Crystal record: Mg2Sc2Ta (I4/mmm)

This crystal was derived from Mg2Sc2Zr (I4/mmm) by replacing Zr by Ti, then replacing Ti by Ta.

Method
VASP relaxed the cell in r2SCAN, with PBE PAW potentials (Mg, Sc_sv, Ta_pv), a 450 eV cutoff, Gaussian smearing of 0.1 eV. That geometry also served for the hybrid HSE06 (VASP). A copy was also relaxed with PBEsol (VASP) and the machine-learned potential PET-MAD-S 1.6.

Computing times, on virtual CPUs of a shared Intel Xeon server
Method | k-points | One run
r2SCAN (VASP) | 13×13×13 | 3.2 min on 2 CPUs
PBEsol (VASP) | 13×13×13 | 2.3 min on 1 CPU
revTPSS (VASP) | 13×13×13 | 9.9 min on 1 CPU
OFR2 (VASP) | 13×13×13 | 3.3 min on 1 CPU
HSE06 (VASP) | 10×10×10 | 18 min on 16 CPUs
PET-MAD-S 1.6 | n/a | under 1 s on 1 CPU
One run is the wall time to compute the 5-atom cell from scratch, at fixed geometry with those k-points, plus any analysis of its bands, orbitals and charges, which differs between methods. HSE06 (VASP) takes its exact exchange from every second k-point along each axis.

HSE06 tends to make a metal's bands too wide and its moments too large, so a GGA is often nearer to measurement. The density of states is a broadened average over interpolated bands, and can be 20% or more from the value at the Fermi level itself.

Structure
data_Mg2Sc2Ta
_symmetry_space_group_name_H-M 'I4/mmm'
_symmetry_Int_Tables_number 139
_cell_length_a 3.016
_cell_length_b 3.016
_cell_length_c 24.061
_cell_angle_alpha 90
_cell_angle_beta 90
_cell_angle_gamma 90
loop_
_atom_site_label
_atom_site_fract_x
_atom_site_fract_y
_atom_site_fract_z
Mg1 0 0 0.1997
Sc1 0 0 0.4078
Ta1 0 0 0

Properties
Property | r2SCAN | HSE06 | PBEsol | PET-MAD-S 1.6
Formation energy (eV/atom) | 0.023 | n/a | 0.033 | 0.022
Volume per atom (Å³) | 21.89 | n/a | 21.36 | 22.07
Density of states at E_F (states/eV per atom) | 0.90 | 0.62 | 1.02 | n/a

It has no band gap in r2SCAN, and the states at the Fermi level are mainly Sc d and Ta d. It has none in HSE06 either.

Stability
At 0 K, PET-MAD-S 1.6 finds almost no stiffness against one strain. In r2SCAN it is unstable against its elements.